Relaxed structures: C2H4O2SSe

A uniaxial stress strained C2H4O2SSe along [010]. Positive strain is tensile. The atoms and the rest of the lattice relaxed, so that the only stress is the imposed one.

C2H4O2SSe (Pc), relaxed in HSE06+D3 (VASP):
{"group": "Pc", "cell": {"a": 5.693, "b": 5.405, "c": 8.842, "beta": 118.67}, "sites": [["C", "2a", 0.4755, 0.0626, 0.6341], ["C", "2a", 0.8699, 0.3324, 0.8372], ["H", "2a", 0.3292, 0.0761, 0.4984], ["H", "2a", 0.4623, 0.1099, 0.193], ["H", "2a", 0.9509, 0.4945, 0.3196], ["H", "2a", 0.9874, 0.2536, 0.9651], ["O", "2a", 0.7991, 0.2396, 0.526], ["O", "2a", 0.9733, 0.099, 0.2335], ["S", "2a", 0.8061, 0.1153, 0.6711], ["Se", "2a", 0.4888, 0.3544, 0.7711]]}

C2H4O2SSe (Pc), relaxed in rVV10 (our DFT code):
{"group": "Pc", "cell": {"a": 5.596, "b": 5.369, "c": 8.747, "beta": 118.37}, "sites": [["C", "2a", 0.4666, 0.0568, 0.6328], ["C", "2a", 0.8768, 0.3308, 0.8407], ["H", "2a", 0.3176, 0.0742, 0.4955], ["H", "2a", 0.4525, 0.1187, 0.1918], ["H", "2a", 0.9575, 0.4939, 0.3209], ["H", "2a", 0.9972, 0.2511, 0.9702], ["O", "2a", 0.8023, 0.2371, 0.5194], ["O", "2a", 0.981, 0.114, 0.2321], ["S", "2a", 0.8082, 0.1083, 0.6694], ["Se", "2a", 0.483, 0.3555, 0.7764]]}

C2H4O2SSe (Pc), -1% uniaxial strain along [010], relaxed in HSE06+D3 (VASP):
{"group": "Pc", "cell": {"a": 5.701, "b": 5.355, "c": 8.879, "beta": 118.69}, "sites": [["C", "2a", 0.4752, 0.0616, 0.6329], ["C", "2a", 0.8698, 0.3306, 0.8382], ["H", "2a", 0.3301, 0.0778, 0.4975], ["H", "2a", 0.46, 0.1138, 0.1894], ["H", "2a", 0.9516, 0.4944, 0.322], ["H", "2a", 0.9862, 0.2493, 0.965], ["O", "2a", 0.8016, 0.2413, 0.5282], ["O", "2a", 0.9723, 0.1031, 0.2329], ["S", "2a", 0.8064, 0.1141, 0.6715], ["Se", "2a", 0.4891, 0.3533, 0.7716]]}

C2H4O2SSe (Pc), -1% uniaxial strain along [010], relaxed in rVV10 (our DFT code):
{"group": "Pc", "cell": {"a": 5.602, "b": 5.316, "c": 8.797, "beta": 118.41}, "sites": [["C", "2a", 0.466, 0.0566, 0.631], ["C", "2a", 0.8767, 0.3291, 0.8419], ["H", "2a", 0.3186, 0.077, 0.4943], ["H", "2a", 0.4493, 0.122, 0.1874], ["H", "2a", 0.959, 0.4936, 0.3241], ["H", "2a", 0.9953, 0.2462, 0.97], ["O", "2a", 0.8062, 0.2395, 0.5225], ["O", "2a", 0.9799, 0.1182, 0.2317], ["S", "2a", 0.8088, 0.1075, 0.67], ["Se", "2a", 0.4827, 0.3553, 0.7762]]}

C2H4O2SSe (Pc), -1% uniaxial strain along [010], relaxed in r2SCAN+D3(BJ) (our DFT code):
{"group": "Pc", "cell": {"a": 5.555, "b": 5.319, "c": 8.731, "beta": 117.85}, "sites": [["C", "2a", 0.4685, 0.0564, 0.6328], ["C", "2a", 0.8746, 0.3258, 0.8402], ["H", "2a", 0.3216, 0.0757, 0.4969], ["H", "2a", 0.4518, 0.1204, 0.1896], ["H", "2a", 0.9579, 0.4981, 0.3232], ["H", "2a", 0.9918, 0.2431, 0.9676], ["O", "2a", 0.806, 0.2376, 0.5232], ["O", "2a", 0.9773, 0.1148, 0.2301], ["S", "2a", 0.8085, 0.1074, 0.6696], ["Se", "2a", 0.4846, 0.3509, 0.7759]]}

C2H4O2SSe (Pc), -2% uniaxial strain along [010], relaxed in HSE06+D3 (VASP):
{"group": "Pc", "cell": {"a": 5.73, "b": 5.301, "c": 8.933, "beta": 118.8}, "sites": [["C", "2a", 0.4759, 0.0604, 0.6312], ["C", "2a", 0.8685, 0.3297, 0.839], ["H", "2a", 0.3328, 0.0789, 0.4964], ["H", "2a", 0.4593, 0.1182, 0.1855], ["H", "2a", 0.9508, 0.493, 0.3247], ["H", "2a", 0.9831, 0.2459, 0.9648], ["O", "2a", 0.8047, 0.244, 0.5313], ["O", "2a", 0.9718, 0.1061, 0.2332], ["S", "2a", 0.807, 0.1137, 0.6723], ["Se", "2a", 0.4887, 0.3524, 0.7708]]}

C2H4O2SSe (Pc), -2% uniaxial strain along [010], relaxed in rVV10 (our DFT code):
{"group": "Pc", "cell": {"a": 5.61, "b": 5.262, "c": 8.853, "beta": 118.47}, "sites": [["C", "2a", 0.4654, 0.0567, 0.629], ["C", "2a", 0.8765, 0.327, 0.8431], ["H", "2a", 0.32, 0.0804, 0.493], ["H", "2a", 0.4461, 0.1251, 0.1826], ["H", "2a", 0.9606, 0.4936, 0.3277], ["H", "2a", 0.9929, 0.2407, 0.9699], ["O", "2a", 0.8106, 0.2425, 0.526], ["O", "2a", 0.9786, 0.1223, 0.2312], ["S", "2a", 0.8096, 0.1069, 0.6708], ["Se", "2a", 0.4823, 0.3551, 0.7759]]}

C2H4O2SSe (Pc), -2% uniaxial strain along [010], relaxed in r2SCAN+D3(BJ) (our DFT code):
{"group": "Pc", "cell": {"a": 5.562, "b": 5.265, "c": 8.773, "beta": 117.87}, "sites": [["C", "2a", 0.4683, 0.0557, 0.6315], ["C", "2a", 0.8743, 0.3245, 0.841], ["H", "2a", 0.3227, 0.0776, 0.4962], ["H", "2a", 0.4498, 0.1241, 0.1862], ["H", "2a", 0.9584, 0.4973, 0.3255], ["H", "2a", 0.9902, 0.2391, 0.9673], ["O", "2a", 0.8088, 0.2398, 0.5257], ["O", "2a", 0.9766, 0.1186, 0.2296], ["S", "2a", 0.8089, 0.1066, 0.67], ["Se", "2a", 0.4844, 0.3504, 0.7761]]}

C2H4O2SSe (Pc), -3% uniaxial strain along [010], relaxed in HSE06+D3 (VASP):
{"group": "Pc", "cell": {"a": 5.714, "b": 5.247, "c": 8.974, "beta": 118.74}, "sites": [["C", "2a", 0.4743, 0.0609, 0.6295], ["C", "2a", 0.8695, 0.327, 0.8403], ["H", "2a", 0.3327, 0.0834, 0.4954], ["H", "2a", 0.4544, 0.1208, 0.1809], ["H", "2a", 0.9536, 0.4938, 0.3278], ["H", "2a", 0.9826, 0.2397, 0.9647], ["O", "2a", 0.8091, 0.2462, 0.5342], ["O", "2a", 0.9701, 0.1115, 0.2319], ["S", "2a", 0.8076, 0.1123, 0.6727], ["Se", "2a", 0.4887, 0.3522, 0.7717]]}

C2H4O2SSe (Pc), -3% uniaxial strain along [010], relaxed in rVV10 (our DFT code):
{"group": "Pc", "cell": {"a": 5.619, "b": 5.208, "c": 8.923, "beta": 118.55}, "sites": [["C", "2a", 0.4645, 0.0583, 0.6262], ["C", "2a", 0.8764, 0.324, 0.845], ["H", "2a", 0.3218, 0.0863, 0.491], ["H", "2a", 0.4414, 0.1271, 0.176], ["H", "2a", 0.9633, 0.4947, 0.3328], ["H", "2a", 0.9896, 0.233, 0.9698], ["O", "2a", 0.8169, 0.2468, 0.5308], ["O", "2a", 0.9763, 0.1271, 0.2304], ["S", "2a", 0.8106, 0.1066, 0.6718], ["Se", "2a", 0.4819, 0.3552, 0.7753]]}

C2H4O2SSe (Pc), -3% uniaxial strain along [010], relaxed in r2SCAN+D3(BJ) (our DFT code):
{"group": "Pc", "cell": {"a": 5.564, "b": 5.212, "c": 8.839, "beta": 117.92}, "sites": [["C", "2a", 0.4669, 0.0581, 0.6287], ["C", "2a", 0.8748, 0.3216, 0.8429], ["H", "2a", 0.3239, 0.0844, 0.4942], ["H", "2a", 0.444, 0.1251, 0.1797], ["H", "2a", 0.9623, 0.4985, 0.3307], ["H", "2a", 0.9873, 0.2315, 0.9673], ["O", "2a", 0.8154, 0.2436, 0.5303], ["O", "2a", 0.9738, 0.1237, 0.2288], ["S", "2a", 0.8099, 0.1062, 0.671], ["Se", "2a", 0.4843, 0.3517, 0.7755]]}

C2H4O2SSe (Pc), -3% uniaxial strain along [010], other dimensions held, relaxed in HSE06+D3 (VASP):
{"group": "Pc", "cell": {"a": 5.713, "b": 5.247, "c": 8.844, "beta": 118.71}, "sites": [["C", "2a", 0.4752, 0.0577, 0.6302], ["C", "2a", 0.8692, 0.328, 0.8407], ["H", "2a", 0.3322, 0.0782, 0.4943], ["H", "2a", 0.4575, 0.1234, 0.1839], ["H", "2a", 0.9515, 0.4928, 0.3262], ["H", "2a", 0.9841, 0.2429, 0.9674], ["O", "2a", 0.8051, 0.2438, 0.5299], ["O", "2a", 0.9718, 0.1112, 0.2322], ["S", "2a", 0.8069, 0.1111, 0.6718], ["Se", "2a", 0.489, 0.3511, 0.7727]]}

C2H4O2SSe (Pc), -3% uniaxial strain along [010], other dimensions held, relaxed in rVV10 (our DFT code):
{"group": "Pc", "cell": {"a": 5.596, "b": 5.208, "c": 8.747, "beta": 118.37}, "sites": [["C", "2a", 0.4653, 0.0531, 0.6286], ["C", "2a", 0.8765, 0.3266, 0.8442], ["H", "2a", 0.3198, 0.0774, 0.4912], ["H", "2a", 0.446, 0.1307, 0.1827], ["H", "2a", 0.96, 0.4922, 0.328], ["H", "2a", 0.9933, 0.24, 0.9724], ["O", "2a", 0.8097, 0.2416, 0.5235], ["O", "2a", 0.9804, 0.126, 0.231], ["S", "2a", 0.8094, 0.1046, 0.6702], ["Se", "2a", 0.482, 0.3543, 0.7772]]}

C2H4O2SSe (Pc), -3% uniaxial strain along [010], other dimensions held, relaxed in r2SCAN+D3(BJ) (our DFT code):
{"group": "Pc", "cell": {"a": 5.551, "b": 5.212, "c": 8.688, "beta": 117.82}, "sites": [["C", "2a", 0.4675, 0.054, 0.6303], ["C", "2a", 0.8749, 0.3235, 0.8426], ["H", "2a", 0.3224, 0.0778, 0.4938], ["H", "2a", 0.4476, 0.1282, 0.1843], ["H", "2a", 0.9595, 0.4966, 0.3273], ["H", "2a", 0.9905, 0.2368, 0.9699], ["O", "2a", 0.8098, 0.2397, 0.5245], ["O", "2a", 0.9767, 0.1231, 0.2293], ["S", "2a", 0.809, 0.1046, 0.6698], ["Se", "2a", 0.4846, 0.3505, 0.7773]]}
